Relaxed structures from a DFT study of interstitial Cu in Bi2Te3 (R-3m)

They can include metastable forms and reference structures, such as a clean host or a free molecule. Learned potentials proposed many of the starting structures, and made any amorphous part.

A periodic cell (Bi20CuTe30, charge +1), relaxed in r2SCAN+rVV10:
51
Lattice="-10.9873 3.8061 0 -2.1975 6.3435 -10.4599 -2.1975 -8.8809 -10.4599" pbc="T T T"
Te -15.361 1.255 -20.904
Bi -13.162 -0.04 -18.847
Bi -8.786 -0.027 -18.837
Te -10.988 -1.347 -17.113
Te -6.602 -1.335 -17.112
Te -13.225 2.466 -17.129
Te -8.825 2.476 -17.1
Te -13.141 -2.49 -14.266
Te -8.765 -2.517 -14.294
Te -4.369 -2.498 -14.269
Te -10.97 1.306 -14.284
Te -6.588 1.298 -14.262
Te -13.172 5.105 -14.279
Te -8.769 5.108 -14.256
Bi -8.807 -0.023 -12.56
Bi -10.966 -3.802 -12.517
Bi -6.593 -3.801 -12.54
Bi -13.179 0.024 -12.523
Bi -4.41 -0.003 -12.515
Bi -11.008 3.806 -12.547
Bi -6.669 3.763 -12.475
Bi -13.116 7.55 -12.492
Te -8.78 -5.092 -10.456
Te -4.399 -5.071 -10.458
Te -6.602 -1.298 -10.464
Te -2.219 -1.278 -10.466
Te -4.388 2.52 -10.463
Te -10.969 6.316 -10.462
Te -10.991 -1.274 -10.441
Te -8.842 2.489 -10.438
Te -6.566 6.333 -10.447
Bi -2.201 -6.462 -8.492
Bi -6.661 1.256 -8.505
Bi -8.717 5.081 -8.473
Bi -8.806 -2.571 -8.39
Bi -4.437 -2.568 -8.412
Bi -11.028 1.209 -8.398
Bi -2.195 1.269 -8.436
Bi -4.383 5.034 -8.373
Te -8.807 -0.054 -6.67
Te -4.435 -0.05 -6.661
Te -6.618 3.731 -6.696
Te -10.979 3.767 -6.672
Te -2.259 -3.896 -6.599
Te -2.199 3.736 -6.646
Cu -2.205 -1.324 -6.191
Te -8.757 2.571 -3.786
Te -4.357 2.573 -3.81
Te -2.197 -1.268 -3.622
Bi -6.562 1.286 -2.057
Bi -2.166 1.358 -2.037

A periodic cell (Bi20CuTe30, charge -1), relaxed in r2SCAN+rVV10:
51
Lattice="-10.9873 3.8061 0 -2.1975 6.3435 -10.4599 -2.1975 -8.8809 -10.4599" pbc="T T T"
Bi -13.17 -0.035 -18.872
Bi -8.761 0.014 -18.852
Te -10.984 -1.32 -17.141
Te -6.591 -1.32 -17.134
Te -13.22 2.48 -17.127
Te -8.78 -2.512 -14.267
Te -4.354 -2.501 -14.287
Te -10.971 1.285 -14.277
Te -13.179 5.152 -14.267
Te -13.158 -2.5 -14.25
Te -6.618 1.298 -14.249
Bi -11.017 3.835 -12.577
Bi -10.984 -3.817 -12.523
Bi -6.576 -3.78 -12.534
Bi -13.188 0.043 -12.542
Bi -8.835 -0.019 -12.508
Bi -4.403 0.041 -12.523
Bi -6.677 3.74 -12.481
Bi -13.149 7.652 -12.439
Te -8.78 -5.083 -10.471
Te -4.395 -5.055 -10.454
Te -6.6 -1.283 -10.469
Te -2.225 -1.256 -10.47
Te -8.852 2.513 -10.452
Te -4.386 2.521 -10.473
Te -10.977 6.331 -10.465
Te -6.552 6.378 -10.46
Te -13.158 -5.058 -10.437
Te -11.017 -1.293 -10.45
Bi -6.645 1.269 -8.475
Bi -8.687 5.136 -8.506
Bi -2.204 -6.398 -8.382
Bi -8.814 -2.569 -8.405
Bi -4.417 -2.576 -8.448
Bi -11.014 1.253 -8.409
Bi -2.19 1.272 -8.439
Bi -4.372 5.032 -8.393
Te -8.826 -0.028 -6.684
Te -4.446 -0.04 -6.671
Te -10.917 3.794 -6.69
Te -6.609 3.766 -6.707
Te -2.212 3.758 -6.659
Te -6.632 -3.825 -6.644
Te -2.25 -3.771 -6.578
Cu -2.168 -1.219 -6.221
Te -6.578 -1.232 -3.814
Te -8.762 2.548 -3.817
Te -4.344 2.574 -3.804
Te -2.231 -1.266 -3.65
Bi -6.575 1.303 -2.087
Bi -2.154 1.337 -2.034

A periodic cell (Bi20CuTe30, charge -1, atomic moments summing to 1.3 μB), relaxed in r2SCAN+rVV10:
51
Lattice="-10.9873 3.8061 0 -2.1975 6.3435 -10.4599 -2.1975 -8.8809 -10.4599" pbc="T T T"
Te -4.395 -2.532 -20.902
Bi -13.174 -0.015 -18.89
Bi -8.777 0.011 -18.835
Te -10.988 -1.31 -17.119
Te -6.608 -1.311 -17.086
Te -13.2 2.497 -17.113
Te -13.179 -2.491 -14.267
Te -8.781 -2.493 -14.265
Te -4.377 -2.481 -14.296
Te -10.972 1.302 -14.298
Te -13.171 5.139 -14.289
Te -6.593 1.365 -14.236
Bi -10.975 3.81 -12.589
Bi -10.994 -3.788 -12.493
Bi -6.58 -3.791 -12.55
Bi -13.186 0.012 -12.529
Bi -8.817 0.008 -12.501
Bi -4.374 0.031 -12.523
Bi -13.18 7.66 -12.514
Bi -6.588 3.85 -12.377
Te -8.783 -5.078 -10.483
Te -4.394 -5.117 -10.491
Te -11.001 -1.282 -10.45
Te -6.601 -1.262 -10.48
Te -13.16 2.546 -10.473
Te -8.807 2.53 -10.451
Te -10.965 6.362 -10.476
Te -4.38 2.534 -10.445
Te -6.587 6.39 -10.435
Bi -4.394 -2.58 -8.55
Bi -2.203 -6.387 -8.383
Bi -8.79 -2.583 -8.416
Bi -6.605 1.238 -8.4
Bi -2.163 1.265 -8.425
Bi -8.782 5.065 -8.396
Bi -4.403 5.061 -8.375
Bi -10.992 1.266 -8.337
Te -4.383 -0.096 -6.689
Te -2.202 3.763 -6.658
Te -6.527 -3.763 -6.575
Te -2.276 -3.791 -6.592
Te -8.798 -0.063 -6.637
Te -6.604 3.749 -6.629
Te -10.998 3.773 -6.628
Cu -4.393 -2.547 -5.243
Te -6.507 -1.284 -3.874
Te -2.265 -1.315 -3.896
Te -8.765 2.581 -3.808
Te -4.37 2.583 -3.842
Bi -6.579 1.314 -2.085
Bi -2.204 1.26 -2.092

A periodic cell (Bi20CuTe30, atomic moments summing to 0.7 μB), relaxed in r2SCAN+rVV10:
51
Lattice="-10.9873 3.8061 0 -2.1975 6.3435 -10.4599 -2.1975 -8.8809 -10.4599" pbc="T T T"
Bi -13.165 -0.049 -18.852
Bi -8.778 -0.014 -18.837
Te -10.984 -1.342 -17.118
Te -6.594 -1.333 -17.12
Te -13.231 2.463 -17.132
Te -8.826 2.492 -17.098
Te -13.152 -2.498 -14.253
Te -8.774 -2.517 -14.285
Te -4.361 -2.508 -14.286
Te -10.964 1.285 -14.28
Te -6.595 1.294 -14.255
Te -13.179 5.113 -14.271
Te -8.771 5.106 -14.257
Bi -11.01 3.807 -12.558
Bi -10.975 -3.819 -12.521
Bi -6.587 -3.798 -12.543
Bi -13.188 0.029 -12.53
Bi -8.815 -0.023 -12.547
Bi -4.408 0 -12.516
Bi -6.67 3.751 -12.472
Bi -13.131 7.576 -12.479
Te -8.779 -5.093 -10.461
Te -4.404 -5.068 -10.458
Te -6.597 -1.3 -10.464
Te -2.213 -1.273 -10.463
Te -4.387 2.509 -10.46
Te -10.971 6.312 -10.462
Te -10.999 -1.289 -10.449
Te -8.846 2.496 -10.441
Te -6.566 6.343 -10.446
Te -13.159 10.133 -10.443
Bi -2.206 -6.443 -8.464
Bi -6.651 1.251 -8.489
Bi -8.708 5.093 -8.479
Bi -8.81 -2.578 -8.39
Bi -4.421 -2.575 -8.417
Bi -11.024 1.216 -8.396
Bi -2.193 1.266 -8.432
Bi -4.377 5.026 -8.377
Te -8.821 -0.048 -6.673
Te -4.433 -0.049 -6.666
Te -6.616 3.736 -6.701
Te -10.96 3.767 -6.675
Te -2.249 -3.867 -6.596
Te -2.206 3.744 -6.647
Cu -2.196 -1.31 -6.196
Te -8.756 2.548 -3.799
Te -4.349 2.566 -3.803
Te -2.209 -1.279 -3.63
Bi -6.57 1.287 -2.065
Bi -2.164 1.343 -2.033

A periodic cell (Bi20CuTe30, atomic moments summing to 0.7 μB), relaxed in r2SCAN+rVV10:
51
Lattice="-10.9873 3.8061 0 -2.1975 6.3435 -10.4599 -2.1975 -8.8809 -10.4599" pbc="T T T"
Te -15.378 1.273 -20.905
Bi -13.174 -0.024 -18.882
Bi -8.778 -0.001 -18.836
Te -10.993 -1.306 -17.125
Te -6.62 -1.317 -17.112
Te -13.221 2.489 -17.134
Te -13.174 -2.496 -14.259
Te -8.782 -2.478 -14.272
Te -4.37 -2.468 -14.279
Te -10.973 1.321 -14.273
Te -13.148 5.137 -14.277
Te -6.587 1.386 -14.239
Bi -10.977 3.821 -12.556
Bi -10.993 -3.779 -12.501
Bi -6.585 -3.772 -12.549
Bi -13.192 0.018 -12.543
Bi -8.826 0.009 -12.516
Bi -4.379 0.047 -12.527
Bi -13.166 7.634 -12.517
Bi -6.575 3.838 -12.381
Te -8.788 -5.075 -10.48
Te -4.407 -5.111 -10.502
Te -6.606 -1.259 -10.477
Te -13.179 2.551 -10.482
Te -10.967 6.352 -10.474
Te -11.005 -1.272 -10.449
Te -8.785 2.528 -10.447
Te -4.376 2.523 -10.447
Te -6.573 6.381 -10.424
Bi -4.403 -2.568 -8.547
Bi -2.217 -6.381 -8.398
Bi -8.806 -2.558 -8.408
Bi -6.605 1.221 -8.398
Bi -10.987 1.263 -8.371
Bi -2.157 1.259 -8.409
Bi -4.396 5.041 -8.379
Bi -8.778 5.061 -8.383
Te -4.397 -0.116 -6.684
Te -2.201 3.746 -6.654
Te -6.553 -3.765 -6.612
Te -2.283 -3.791 -6.626
Te -8.824 -0.059 -6.648
Te -6.609 3.74 -6.65
Te -10.994 3.758 -6.65
Cu -4.383 -2.549 -5.248
Te -2.229 -1.308 -3.856
Te -6.494 -1.282 -3.841
Te -8.748 2.585 -3.787
Te -4.363 2.586 -3.815
Bi -6.566 1.305 -2.068
Bi -2.204 1.271 -2.091

A periodic cell (Bi20CuTe30, atomic moments summing to 0.6 μB), relaxed in r2SCAN+rVV10:
51
Lattice="-10.9873 3.8061 0 -2.1975 6.3435 -10.4599 -2.1975 -8.8809 -10.4599" pbc="T T T"
Bi -13.18 0.004 -18.882
Bi -8.801 0.026 -18.855
Te -13.238 2.503 -17.156
Te -6.631 -1.343 -17.141
Te -11.006 -1.011 -16.997
Te -13.171 -2.52 -14.262
Te -8.788 -2.531 -14.292
Te -4.392 -2.529 -14.277
Te -11.013 1.331 -14.279
Te -6.578 1.275 -14.288
Te -13.185 5.085 -14.299
Bi -8.824 0.021 -12.57
Bi -11.017 3.797 -12.558
Bi -10.993 -3.799 -12.517
Bi -6.611 -3.811 -12.533
Bi -13.214 -0.022 -12.527
Bi -4.406 -0.019 -12.533
Bi -6.611 3.781 -12.542
Bi -13.163 7.584 -12.548
Te -8.796 -5.091 -10.481
Te -4.408 -5.091 -10.496
Te -11.003 -1.311 -10.496
Te -6.621 -1.296 -10.507
Te -2.203 -1.286 -10.491
Te -8.82 2.463 -10.477
Te -4.4 2.51 -10.481
Te -11.005 6.338 -10.456
Te -2.205 6.296 -10.476
Te -6.572 6.351 -10.43
Cu -8.767 5.032 -10.314
Bi -6.584 1.193 -8.46
Bi -2.239 -6.4 -8.445
Bi -8.809 -2.564 -8.436
Bi -4.399 -2.567 -8.445
Bi -11.035 1.186 -8.434
Bi -2.214 1.215 -8.442
Bi -4.383 5.008 -8.421
Bi -8.786 5.039 -7.623
Te -2.257 -3.9 -6.7
Te -6.603 -3.799 -6.68
Te -8.82 -0.061 -6.688
Te -4.417 -0.076 -6.702
Te -2.19 3.734 -6.686
Te -11.194 3.588 -6.596
Te -6.4 3.57 -6.574
Te -2.223 -1.297 -3.776
Te -6.583 -1.245 -3.826
Te -4.34 2.535 -3.78
Te -8.766 2.552 -3.82
Bi -6.59 1.283 -2.084
Bi -2.207 1.238 -2.048

A periodic cell (Bi38CuTe57, charge +1), relaxed in r2SCAN+rVV10:
96
Lattice="-4.3949 10.1496 -10.4599 -15.3822 3.8061 0 -4.3949 12.687 10.4599" pbc="T T T"
Te -4.395 10.149 -10.432
Bi -17.588 12.684 -8.39
Bi -13.206 12.671 -8.39
Bi -8.79 12.673 -8.383
Te -4.404 7.612 -6.674
Te -15.392 11.414 -6.666
Te -10.994 11.422 -6.668
Te -6.594 11.415 -6.673
Te -17.588 15.223 -6.675
Te -13.186 15.223 -6.702
Te -8.819 15.225 -6.695
Te -8.795 10.149 -3.751
Te -13.194 10.151 -3.754
Te -15.39 13.953 -3.754
Te -6.601 13.953 -3.753
Te -17.597 17.768 -3.751
Te -10.993 6.338 -3.749
Te -6.599 6.344 -3.747
Te -17.581 10.15 -3.748
Te -4.402 10.151 -3.748
Te -10.995 13.956 -3.746
Te -13.199 17.76 -3.741
Te -8.791 17.764 -3.742
Bi -15.416 16.498 -2.059
Bi -13.186 5.079 -2.015
Bi -8.799 5.072 -2.039
Bi -4.399 5.085 -2.041
Bi -15.377 8.895 -2.018
Bi -10.999 8.878 -2.044
Bi -6.601 8.889 -2.031
Bi -17.587 12.683 -2.036
Bi -13.199 12.687 -2.04
Bi -8.797 12.687 -2.034
Bi -19.8 16.491 -2.027
Bi -10.99 16.502 -2.037
Bi -6.591 16.492 -2.043
Bi -17.597 20.314 -2.033
Bi -13.222 20.275 -1.982
Bi -8.708 20.261 -1.957
Te -10.992 3.803 0.021
Te -6.6 3.798 0.024
Te -2.204 3.83 0.033
Te -13.193 7.614 0.015
Te -8.806 7.617 0.014
Te -4.398 7.621 0.019
Te -15.397 11.427 0.019
Te -10.996 11.41 0.013
Te -6.604 11.421 0.014
Te -17.6 15.219 0.019
Te -13.206 15.23 0.021
Te -8.79 15.228 0.013
Te -19.792 19.033 0.022
Te -15.405 19.021 0.033
Te -10.996 19.026 0.022
Te -21.954 22.823 0.028
Te -17.579 22.831 0.023
Te -13.194 22.834 0.023
Bi -6.61 6.264 1.961
Bi -8.839 10.132 2.02
Bi -4.403 10.135 2.028
Bi -11.069 13.988 1.957
Bi -6.611 13.985 2.021
Bi -17.546 17.781 1.987
Bi -15.387 6.342 2.068
Bi -11.005 6.335 2.059
Bi -13.214 10.15 2.058
Bi -17.595 10.164 2.084
Bi -15.409 13.955 2.068
Bi -13.183 17.771 2.082
Bi -8.8 17.763 2.068
Bi -19.763 21.557 2.088
Bi -15.381 21.584 2.077
Bi -10.992 21.564 2.067
Te -15.396 8.885 3.786
Te -11.008 8.882 3.769
Te -6.614 8.859 3.78
Te -17.603 12.695 3.787
Te -13.192 12.702 3.759
Te -8.819 12.696 3.775
Te -19.788 16.502 3.788
Te -15.403 16.505 3.77
Te -10.996 16.478 3.766
Te -6.602 16.494 3.778
Te -17.575 20.282 3.779
Te -13.189 20.305 3.792
Cu -6.617 11.404 4.32
Te -15.383 11.425 6.708
Te -10.992 11.407 6.717
Te -17.575 15.221 6.728
Te -13.179 15.224 6.714
Te -8.789 15.227 6.725
Te -19.782 19.039 6.727
Te -6.582 11.426 6.881
Bi -10.984 13.934 8.424
Bi -15.368 13.963 8.44
Bi -6.584 14.049 8.502

A periodic cell (Bi20CuTe30, charge +1), relaxed in r2SCAN+rVV10:
51
Lattice="-10.9873 3.8061 0 -2.1975 6.3435 -10.4599 -2.1975 -8.8809 -10.4599" pbc="T T T"
Te -4.394 -2.525 -20.902
Bi -13.177 -0.018 -18.865
Bi -8.772 -0.023 -18.844
Te -10.998 -1.302 -17.101
Te -6.615 -1.332 -17.1
Te -13.213 2.49 -17.129
Te -13.172 -2.502 -14.281
Te -8.778 -2.475 -14.272
Te -4.364 -2.467 -14.277
Te -10.968 1.318 -14.282
Te -6.581 1.391 -14.274
Te -13.148 5.129 -14.272
Te -8.703 5.078 -14.273
Bi -13.188 0.009 -12.555
Bi -10.99 -3.784 -12.516
Bi -6.588 -3.771 -12.544
Bi -8.824 0.024 -12.53
Bi -4.367 0.033 -12.521
Bi -10.975 3.816 -12.542
Bi -13.161 7.607 -12.511
Bi -6.568 3.826 -12.403
Te -8.784 -5.083 -10.481
Te -4.392 -5.096 -10.492
Te -10.988 -1.258 -10.452
Te -6.605 -1.261 -10.477
Te -13.184 2.548 -10.498
Te -10.981 6.34 -10.47
Te -8.783 2.53 -10.428
Te -4.376 2.528 -10.447
Te -6.589 6.365 -10.435
Bi -4.412 -2.557 -8.529
Bi -2.227 -6.408 -8.412
Bi -8.812 -2.53 -8.414
Bi -6.616 1.236 -8.404
Bi -2.157 1.247 -8.395
Bi -10.991 1.267 -8.381
Bi -4.393 5.039 -8.383
Bi -8.781 5.069 -8.369
Te -6.573 -3.804 -6.651
Te -2.273 -3.81 -6.652
Te -8.822 -0.051 -6.651
Te -4.402 -0.121 -6.654
Te -6.614 3.74 -6.65
Te -2.204 3.744 -6.652
Te -11 3.761 -6.641
Cu -4.38 -2.552 -5.256
Te -2.209 -1.27 -3.82
Te -8.758 2.589 -3.793
Te -4.366 2.602 -3.827
Bi -6.558 1.331 -2.056
Bi -2.213 1.291 -2.082

A periodic cell (Bi20CuTe30, charge +1), relaxed in r2SCAN+rVV10:
51
Lattice="-10.9873 3.8061 0 -2.1975 6.3435 -10.4599 -2.1975 -8.8809 -10.4599" pbc="T T T"
Te -4.392 -2.534 -20.888
Bi -8.82 -0.066 -18.825
Bi -13.186 0.012 -18.79
Te -11.027 -1.328 -17.06
Te -6.634 -1.337 -17.076
Te -8.876 2.426 -17.069
Te -13.235 2.491 -17.038
Te -13.156 -2.502 -14.242
Te -8.769 -2.478 -14.209
Te -4.402 -2.499 -14.223
Te -11.026 1.327 -14.208
Te -6.607 1.296 -14.237
Te -8.864 4.914 -14.221
Te -13.195 5.12 -14.211
Bi -10.984 -3.804 -12.493
Bi -13.217 -0.011 -12.497
Bi -8.841 0.027 -12.486
Bi -4.432 0.017 -12.502
Bi -6.599 3.77 -12.458
Bi -13.194 7.64 -12.494
Bi -6.625 -3.66 -12.361
Bi -11.145 3.774 -12.358
Te -6.583 6.319 -10.453
Te -8.793 -5.094 -10.437
Te -4.417 -5.093 -10.394
Te -11.014 -1.277 -10.416
Te -6.639 -1.268 -10.425
Te -2.263 -1.294 -10.412
Te -8.829 2.54 -10.418
Te -4.404 2.527 -10.438
Te -10.973 6.379 -10.431
Bi -2.222 -6.374 -8.354
Bi -8.846 -2.575 -8.352
Bi -11.023 1.229 -8.358
Bi -6.648 1.325 -8.368
Bi -2.118 1.305 -8.436
Bi -8.802 5.058 -8.35
Bi -4.388 5.065 -8.381
Bi -4.472 -2.675 -8.349
Te -4.383 -0.014 -6.774
Te -2.252 -3.875 -6.607
Te -8.829 -0.05 -6.628
Te -11.02 3.757 -6.628
Te -6.615 3.773 -6.61
Te -2.202 3.766 -6.636
Cu -5.249 0.509 -4.423
Te -2.203 -1.225 -3.772
Te -8.754 2.569 -3.769
Te -4.228 2.699 -3.843
Bi -6.556 1.263 -2.022
Bi -2.174 1.26 -2.038

A periodic cell (Bi20CuTe30, charge +1), relaxed in r2SCAN+rVV10:
51
Lattice="-10.9873 3.8061 0 -2.1975 6.3435 -10.4599 -2.1975 -8.8809 -10.4599" pbc="T T T"
Bi -8.824 -0.191 -18.822
Bi -13.189 -0.011 -18.843
Te -11.065 -1.366 -17.073
Te -6.605 -1.355 -17.074
Te -13.258 2.485 -17.077
Te -13.181 -2.483 -14.261
Te -8.813 -2.465 -14.338
Te -4.357 -2.467 -14.32
Te -10.96 1.337 -14.255
Te -6.564 1.303 -14.262
Te -13.145 5.133 -14.239
Bi -6.613 -3.79 -12.695
Bi -10.996 -3.76 -12.532
Bi -13.199 0.046 -12.535
Bi -8.804 0.008 -12.531
Bi -4.371 0.017 -12.524
Bi -10.953 3.846 -12.505
Bi -6.578 3.796 -12.533
Bi -13.173 7.648 -12.501
Te -2.201 -8.858 -10.456
Te -8.768 -5.056 -10.466
Te -4.406 -5.055 -10.469
Te -11.031 -1.245 -10.468
Te -8.767 2.518 -10.451
Te -4.396 2.525 -10.46
Te -13.148 2.562 -10.464
Te -6.594 6.313 -10.461
Te -10.964 6.37 -10.458
Te -6.595 -1.298 -10.44
Cu -6.57 -3.832 -9.513
Bi -2.234 -6.356 -8.371
Bi -10.972 1.268 -8.378
Bi -6.585 1.256 -8.362
Bi -2.18 1.268 -8.403
Bi -8.808 5.026 -8.399
Bi -4.387 5.038 -8.407
Bi -8.926 -2.462 -8.347
Bi -4.254 -2.46 -8.32
Te -6.627 -3.849 -6.776
Te -2.205 3.765 -6.657
Te -2.165 -3.867 -6.593
Te -8.82 0.003 -6.59
Te -4.381 0.018 -6.591
Te -11.013 3.76 -6.642
Te -6.608 3.756 -6.646
Te -4.36 2.563 -3.886
Te -6.554 -1.229 -3.822
Te -2.167 -1.221 -3.804
Te -8.762 2.597 -3.796
Bi -6.566 1.28 -2.1
Bi -2.207 1.278 -2.069

A periodic cell (Bi20CuTe30, net moment 1 μB), relaxed in HSE06:
51
Lattice="-10.9873 3.8061 0 -2.1975 6.3435 -10.4599 -2.1975 -8.8809 -10.4599" pbc="T T T"
Bi -13.162 -0.048 -18.864
Bi -8.774 -0.017 -18.851
Te -10.979 -1.337 -17.154
Te -6.595 -1.331 -17.154
Te -13.219 2.465 -17.163
Te -8.773 -2.526 -14.252
Te -13.156 -2.515 -14.226
Te -4.368 -2.518 -14.244
Te -10.972 1.281 -14.247
Te -6.6 1.294 -14.221
Te -13.172 5.101 -14.236
Te -8.774 5.097 -14.225
Bi -10.977 -3.814 -12.509
Bi -6.589 -3.797 -12.527
Bi -13.188 0.024 -12.523
Bi -8.818 -0.027 -12.537
Bi -4.406 0.003 -12.506
Bi -11.014 3.809 -12.547
Bi -6.674 3.753 -12.464
Bi -13.133 7.582 -12.468
Te -8.781 -5.096 -10.461
Te -4.398 -5.067 -10.454
Te -6.595 -1.296 -10.463
Te -2.214 -1.28 -10.463
Te -4.388 2.511 -10.46
Te -10.972 6.312 -10.464
Te -10.999 -1.289 -10.45
Te -8.839 2.495 -10.437
Te -6.568 6.339 -10.445
Te -13.162 10.131 -10.445
Bi -2.198 -6.464 -8.471
Bi -6.66 1.256 -8.502
Bi -8.696 5.1 -8.492
Bi -8.809 -2.58 -8.404
Bi -4.425 -2.57 -8.426
Bi -11.02 1.216 -8.402
Bi -2.19 1.263 -8.445
Bi -4.375 5.025 -8.386
Te -6.626 -3.853 -6.676
Te -8.816 -0.052 -6.706
Te -4.439 -0.032 -6.699
Te -6.61 3.743 -6.728
Te -2.201 3.747 -6.681
Te -10.955 3.779 -6.708
Te -2.25 -3.858 -6.635
Cu -2.199 -1.301 -6.186
Te -8.764 2.551 -3.767
Te -4.357 2.564 -3.772
Te -2.213 -1.271 -3.595
Bi -6.574 1.285 -2.058
Bi -2.166 1.349 -2.023

A periodic cell (Bi20CuTe30, net moment 1 μB), relaxed in DD-RSH-CAM:
51
Lattice="-10.9873 3.8061 0 -2.1975 6.3435 -10.4599 -2.1975 -8.8809 -10.4599" pbc="T T T"
Bi -13.163 -0.048 -18.852
Bi -8.776 -0.016 -18.84
Te -10.982 -1.339 -17.123
Te -6.597 -1.335 -17.124
Te -13.221 2.463 -17.134
Te -8.83 2.487 -17.103
Te -13.153 -2.508 -14.254
Te -8.771 -2.52 -14.282
Te -4.365 -2.513 -14.275
Te -10.969 1.284 -14.277
Te -13.171 5.11 -14.266
Te -8.772 5.103 -14.255
Te -6.597 1.295 -14.249
Bi -11.012 3.809 -12.56
Bi -10.974 -3.816 -12.521
Bi -6.589 -3.798 -12.54
Bi -13.187 0.024 -12.533
Bi -8.818 -0.026 -12.547
Bi -4.406 0.003 -12.517
Bi -6.677 3.751 -12.47
Bi -13.125 7.575 -12.472
Te -8.78 -5.095 -10.461
Te -4.4 -5.066 -10.453
Te -10.999 -1.293 -10.452
Te -6.598 -1.296 -10.465
Te -2.214 -1.278 -10.46
Te -4.391 2.513 -10.461
Te -10.965 6.312 -10.461
Te -8.844 2.498 -10.44
Te -6.564 6.342 -10.447
Te -13.162 10.129 -10.445
Bi -2.201 -6.464 -8.464
Bi -6.665 1.258 -8.492
Bi -8.694 5.101 -8.482
Bi -8.809 -2.579 -8.393
Bi -4.433 -2.574 -8.419
Bi -11.013 1.21 -8.397
Bi -2.192 1.271 -8.436
Bi -4.378 5.025 -8.375
Te -8.818 -0.055 -6.673
Te -4.456 -0.033 -6.683
Te -6.614 3.74 -6.698
Te -10.942 3.778 -6.696
Te -2.252 -3.881 -6.622
Te -2.206 3.747 -6.649
Cu -2.198 -1.302 -6.18
Te -8.761 2.551 -3.795
Te -4.352 2.567 -3.802
Te -2.208 -1.271 -3.59
Bi -6.57 1.288 -2.069
Bi -2.165 1.354 -2.029

A periodic cell (Bi20CuTe30, charge +1), relaxed in HSE06:
51
Lattice="-10.9873 3.8061 0 -2.1975 6.3435 -10.4599 -2.1975 -8.8809 -10.4599" pbc="T T T"
Te -15.366 1.262 -20.903
Bi -13.161 -0.038 -18.862
Bi -8.785 -0.027 -18.852
Te -10.985 -1.338 -17.151
Te -6.599 -1.333 -17.152
Te -13.218 2.47 -17.163
Te -8.82 2.48 -17.137
Te -8.77 -2.52 -14.26
Te -13.147 -2.498 -14.228
Te -4.377 -2.505 -14.237
Te -10.97 1.297 -14.246
Te -6.59 1.295 -14.228
Te -13.17 5.103 -14.243
Te -8.773 5.1 -14.221
Bi -10.966 -3.806 -12.504
Bi -6.596 -3.797 -12.524
Bi -13.183 0.028 -12.51
Bi -8.805 -0.022 -12.546
Bi -4.407 -0.007 -12.495
Bi -11.012 3.806 -12.533
Bi -6.666 3.768 -12.463
Bi -13.117 7.55 -12.478
Te -8.78 -5.095 -10.46
Te -4.398 -5.071 -10.458
Te -6.598 -1.295 -10.461
Te -2.209 -1.284 -10.457
Te -4.389 2.521 -10.458
Te -10.97 6.313 -10.46
Te -10.992 -1.278 -10.448
Te -8.833 2.492 -10.434
Te -6.574 6.331 -10.444
Bi -2.197 -6.477 -8.512
Bi -6.665 1.259 -8.518
Bi -8.707 5.086 -8.486
Bi -8.805 -2.577 -8.406
Bi -4.439 -2.568 -8.424
Bi -11.022 1.206 -8.408
Bi -2.195 1.269 -8.447
Bi -4.384 5.033 -8.387
Te -8.813 -0.053 -6.711
Te -4.438 -0.041 -6.698
Te -6.611 3.738 -6.726
Te -2.198 3.746 -6.685
Te -10.975 3.774 -6.705
Te -2.254 -3.895 -6.648
Cu -2.208 -1.325 -6.181
Te -8.763 2.562 -3.757
Te -4.361 2.572 -3.775
Te -2.196 -1.264 -3.585
Bi -6.566 1.288 -2.046
Bi -2.171 1.366 -2.022

A periodic cell (Bi20CuTe30, atomic moments summing to 0.6 μB), relaxed in HSE06:
51
Lattice="-10.9873 3.8061 0 -2.1975 6.3435 -10.4599 -2.1975 -8.8809 -10.4599" pbc="T T T"
Bi -13.161 -0.049 -18.871
Bi -8.775 -0.019 -18.856
Te -10.981 -1.339 -17.162
Te -6.596 -1.33 -17.162
Te -13.218 2.464 -17.17
Te -13.154 -2.515 -14.218
Te -8.772 -2.524 -14.245
Te -4.371 -2.517 -14.235
Te -10.969 1.283 -14.238
Te -6.599 1.295 -14.214
Te -13.174 5.102 -14.229
Te -8.775 5.098 -14.217
Bi -10.975 -3.811 -12.502
Bi -6.591 -3.795 -12.519
Bi -13.187 0.025 -12.518
Bi -8.816 -0.026 -12.531
Bi -4.406 0.003 -12.5
Bi -11.015 3.81 -12.541
Bi -6.673 3.756 -12.46
Bi -13.134 7.58 -12.464
Te -8.78 -5.096 -10.462
Te -4.397 -5.067 -10.454
Te -10.997 -1.288 -10.45
Te -6.595 -1.296 -10.461
Te -2.214 -1.281 -10.463
Te -4.39 2.512 -10.46
Te -10.973 6.311 -10.464
Te -8.837 2.495 -10.438
Te -6.57 6.339 -10.444
Te -13.162 10.132 -10.446
Bi -2.196 -6.465 -8.478
Bi -6.659 1.255 -8.506
Bi -2.191 1.261 -8.45
Bi -8.697 5.097 -8.497
Bi -8.808 -2.581 -8.41
Bi -4.426 -2.57 -8.432
Bi -11.019 1.214 -8.409
Bi -4.376 5.025 -8.391
Te -6.624 -3.855 -6.684
Te -8.816 -0.053 -6.713
Te -4.438 -0.033 -6.704
Te -6.608 3.741 -6.736
Te -2.199 3.747 -6.691
Te -10.958 3.774 -6.715
Te -2.25 -3.861 -6.645
Cu -2.202 -1.304 -6.186
Te -8.764 2.554 -3.756
Te -4.358 2.568 -3.765
Te -2.212 -1.269 -3.591
Bi -6.573 1.287 -2.053
Bi -2.168 1.35 -2.019
